Crystal record: Ba6Au3As2P (Immm)

Ba6Au3As2P was derived from Ba2AuP (Fm-3m) by replacing 66.7% of the P by As in an ordered pattern.

How was it computed?
r2SCAN: meta-GGA DFT (VASP), gave the structure
HSE06: hybrid DFT (VASP), at the r2SCAN geometry
PBEsol: plane-wave DFT (VASP), relaxed for itself
PET-OMat-S+D3(BJ): machine-learned potential, relaxed for itself

Computing times, on virtual CPUs of a shared Intel Xeon server
Method | k-points | One run
r2SCAN (VASP) | 5×5×5 | 4.7 min on 8 CPUs
PBEsol (VASP) | 5×5×5 | 3.8 min on 4 CPUs
rSCAN (VASP) | 5×5×5 | 17 min on 2 CPUs
HSE06 (VASP) | 3×3×3 | 7.9 min on 16 CPUs
DD-RSH-CAM (VASP) | 3×3×3 | 11 min on 16 CPUs
PET-OMat-S+D3(BJ) | n/a | under 1 s on 1 CPU
One run is the wall time to compute the 12-atom cell from scratch, at fixed geometry with those k-points, plus any analysis of its bands, orbitals and charges, which differs between methods. One run of DD-RSH-CAM (VASP) leaves out the run for its permittivity.

The formation energy's elemental references include orthorhombic P.

Where are the atoms?
The crystal is orthorhombic, Immm (No. 71), with a = 5.616 Å, b = 7.944 Å, c = 16.850 Å. Its sites are As 4j (1/2, 0, 0.1665); P 2d (0, 1/2, 0); Ba 8l (0, 0.252, 0.1647), 4h (0, 0.245, 1/2); Au 2a (0, 0, 0), 4i (0, 0, 0.3309).

What does the calculation predict?
Property | r2SCAN | HSE06 | PBEsol | PET-OMat-S+D3(BJ)
Band gap (eV) | 0.85 | 0.97 | 0.51 | n/a
Formation energy (eV/atom) | −1.118 | n/a | −0.934 | −0.915
Volume per atom (Å³) | 31.32 | n/a | 29.67 | 30.79
Bulk modulus (GPa) | 40 | n/a | 42 | 39
Shear modulus (GPa) | 23 | n/a | 24 | 21
Debye temperature from elasticity (K) | 189 | n/a | 193 | 182

In r2SCAN the gap is indirect; the valence edge is mainly As p and Au s; the conduction edge is mainly Ba d and Au p.

What is known of its stability?
At 0 K, PET-OMat-S+D3(BJ) finds no imaginary vibration in a supercell of 48 atoms.